PbSn3Te3Se (Amm2)

This crystal was derived from PbSn3Te4 (Cmmm) by replacing 25% of the Te by Se in an ordered pattern.

Method
The geometry is from PBEsol (VASP, 450 eV cutoff) under symmetry constraints. Values from the machine-learned potential PET-OMAD-S follow a separate relaxation.

Computing times, on virtual CPUs of a shared Intel Xeon server
Method | k-points | One run
PBEsol (VASP) | 4×4×6 | not given
HSE06 (PySCF) | 2×2×3 | 9.6 min on 1 CPU
PET-OMAD-S | n/a | under 1 s on 1 CPU
One run is the wall time to compute the 8-atom cell from scratch, at fixed geometry with those k-points, plus any analysis of its bands, orbitals and charges, which differs between methods.

Structure
The crystal is orthorhombic (Amm2). Its primitive cell in fractional coordinates:
a, b, c = 7.651, 7.651, 4.41 Å; α, β, γ = 90°, 90°, 109.55°
Sn 0.488 0.488 0
Sn 0.0054 0.4941 0.5
Sn 0.4941 0.0054 0.5
Se 0.2564 0.2564 0.5
Te 0.7451 0.7451 0.5
Te 0.747 0.2521 0
Te 0.2521 0.747 0
Pb 0.0119 0.0119 0

Stability
The polar vibrations of monochalcogenides of Ge, Sn or Pb are sensitive to the pseudopotential, the basis and, with a narrow gap or none, the k-mesh. Under one functional, two programs can differ on them by tens of cm⁻¹, and even on whether the cell is stable, so a difference between methods needn't come from the functional. At 0 K, PBEsol finds it unstable, with imaginary vibration at the zone centre (down to 38i cm⁻¹).

Properties
Property | Method and value
Formation energy (eV/atom) | PBEsol gives −0.342, PET-OMAD-S gives −0.343
Volume per atom (Å³) | PBEsol gives 30.41, PET-OMAD-S gives 30.40

It has no band gap in PBEsol.